Relaxed structures: Ru

In pure Ru, one Ru atom in 36 was replaced by Y, Gd or Lu. All runs used one cell of 36 atoms, in which the atoms and the lattice relaxed.

Ru (P63/mmc), relaxed in PBEsol:
{"group": "P6_3/mmc", "cell": {"a": 2.69, "c": 4.251}, "sites": [["Ru", "2d", "1/3", "2/3", 0.75]]}

Y substituting for Ru in Ru (P63/mmc), 1 in 36, relaxed in PBEsol:
{"group": "P-6m2", "cell": {"a": 8.119, "c": 8.564}, "sites": [["Ru", "1b", 0, 0, 0.5], ["Ru", "1c", "1/3", "2/3", 0], ["Ru", "1d", "1/3", "2/3", 0.5], ["Ru", "1e", "2/3", "1/3", 0], ["Ru", "1f", "2/3", "1/3", 0.5], ["Ru", "6l", 0.0001, 0.3426, 0], ["Ru", "6m", 0.3373, 0.0025, 0.5], ["Ru", "6n", 0.1107, 0.5554, 0.2511], ["Ru", "6n", 0.1142, 0.2284, 0.2596], ["Ru", "6n", 0.4425, 0.2213, 0.2503], ["Y", "1a", 0, 0, 0]]}

Y substituting for Ru in Ru (P63/mmc), 1 in 36, relaxed in r2SCAN:
{"group": "P-6m2", "cell": {"a": 8.161, "c": 8.597}, "sites": [["Ru", "1b", 0, 0, 0.5], ["Ru", "1c", "1/3", "2/3", 0], ["Ru", "1d", "1/3", "2/3", 0.5], ["Ru", "1e", "2/3", "1/3", 0], ["Ru", "1f", "2/3", "1/3", 0.5], ["Ru", "6l", 0.0001, 0.3431, 0], ["Ru", "6m", 0.3378, 0.0029, 0.5], ["Ru", "6n", 0.1107, 0.5553, 0.2512], ["Ru", "6n", 0.1145, 0.229, 0.2602], ["Ru", "6n", 0.4423, 0.2212, 0.2503], ["Y", "1a", 0, 0, 0]]}

Gd substituting for Ru in Ru (P63/mmc), 1 in 36, spin-polarized, relaxed in PBEsol:
{"group": "P-6m2", "cell": {"a": 8.121, "c": 8.564}, "sites": [["Gd", "1a", 0, 0, 0], ["Ru", "1b", 0, 0, 0.5], ["Ru", "1c", "1/3", "2/3", 0], ["Ru", "1d", "1/3", "2/3", 0.5], ["Ru", "1e", "2/3", "1/3", 0], ["Ru", "1f", "2/3", "1/3", 0.5], ["Ru", "6l", 0.0002, 0.343, 0], ["Ru", "6m", 0.3371, 0.0026, 0.5], ["Ru", "6n", 0.1107, 0.5554, 0.2513], ["Ru", "6n", 0.1143, 0.2285, 0.2593], ["Ru", "6n", 0.4426, 0.2213, 0.2504]]}

Gd substituting for Ru in Ru (P63/mmc), 1 in 36, spin-polarized, relaxed in r2SCAN:
{"group": "P-6m2", "cell": {"a": 8.164, "c": 8.597}, "sites": [["Gd", "1a", 0, 0, 0], ["Ru", "1b", 0, 0, 0.5], ["Ru", "1c", "1/3", "2/3", 0], ["Ru", "1d", "1/3", "2/3", 0.5], ["Ru", "1e", "2/3", "1/3", 0], ["Ru", "1f", "2/3", "1/3", 0.5], ["Ru", "6l", 0.0002, 0.3437, 0], ["Ru", "6m", 0.3377, 0.003, 0.5], ["Ru", "6n", 0.1107, 0.5553, 0.2513], ["Ru", "6n", 0.1146, 0.2293, 0.2602], ["Ru", "6n", 0.4424, 0.2212, 0.2504]]}

Lu substituting for Ru in Ru (P63/mmc), 1 in 36, relaxed in PBEsol:
{"group": "P-6m2", "cell": {"a": 8.109, "c": 8.556}, "sites": [["Lu", "1a", 0, 0, 0], ["Ru", "1b", 0, 0, 0.5], ["Ru", "1c", "1/3", "2/3", 0], ["Ru", "1d", "1/3", "2/3", 0.5], ["Ru", "1e", "2/3", "1/3", 0], ["Ru", "1f", "2/3", "1/3", 0.5], ["Ru", "6l", 0.3411, 0.0001, 0], ["Ru", "6m", 0.337, 0.0022, 0.5], ["Ru", "6n", 0.1108, 0.5554, 0.2508], ["Ru", "6n", 0.1136, 0.2272, 0.2585], ["Ru", "6n", 0.4429, 0.2215, 0.2503]]}

Lu substituting for Ru in Ru (P63/mmc), 1 in 36, relaxed in r2SCAN:
{"group": "P-6m2", "cell": {"a": 8.15, "c": 8.587}, "sites": [["Lu", "1a", 0, 0, 0], ["Ru", "1b", 0, 0, 0.5], ["Ru", "1c", "1/3", "2/3", 0], ["Ru", "1d", "1/3", "2/3", 0.5], ["Ru", "1e", "2/3", "1/3", 0], ["Ru", "1f", "2/3", "1/3", 0.5], ["Ru", "6l", 0.3415, 0.0002, 0], ["Ru", "6m", 0.3374, 0.0024, 0.5], ["Ru", "6n", 0.1108, 0.5554, 0.2508], ["Ru", "6n", 0.1138, 0.2275, 0.259], ["Ru", "6n", 0.4428, 0.2214, 0.2503]]}

Lu substituting for Ru in Ru (P63/mmc), 1 in 36, relaxed in HSE06:
{"group": "P-6m2", "cell": {"a": 8.099, "c": 8.516}, "sites": [["Lu", "1a", 0, 0, 0], ["Ru", "1b", 0, 0, 0.5], ["Ru", "1c", "1/3", "2/3", 0], ["Ru", "1d", "1/3", "2/3", 0.5], ["Ru", "1e", "2/3", "1/3", 0], ["Ru", "1f", "2/3", "1/3", 0.5], ["Ru", "6l", 0.0001, 0.3423, 0], ["Ru", "6m", 0.338, 0.0029, 0.5], ["Ru", "6n", 0.1105, 0.5553, 0.2509], ["Ru", "6n", 0.1139, 0.2279, 0.2594], ["Ru", "6n", 0.4427, 0.2213, 0.2503]]}

Lu substituting for Ru in Ru (P63/mmc), 1 in 36, relaxed in HSEsol:
{"group": "P-6m2", "cell": {"a": 8.046, "c": 8.464}, "sites": [["Lu", "1a", 0, 0, 0], ["Ru", "1b", 0, 0, 0.5], ["Ru", "1c", "1/3", "2/3", 0], ["Ru", "1d", "1/3", "2/3", 0.5], ["Ru", "1e", "2/3", "1/3", 0], ["Ru", "1f", "2/3", "1/3", 0.5], ["Ru", "6l", 0, 0.3421, 0], ["Ru", "6m", 0.3378, 0.0028, 0.5], ["Ru", "6n", 0.1106, 0.5553, 0.2509], ["Ru", "6n", 0.1138, 0.2276, 0.259], ["Ru", "6n", 0.4427, 0.2214, 0.2503]]}
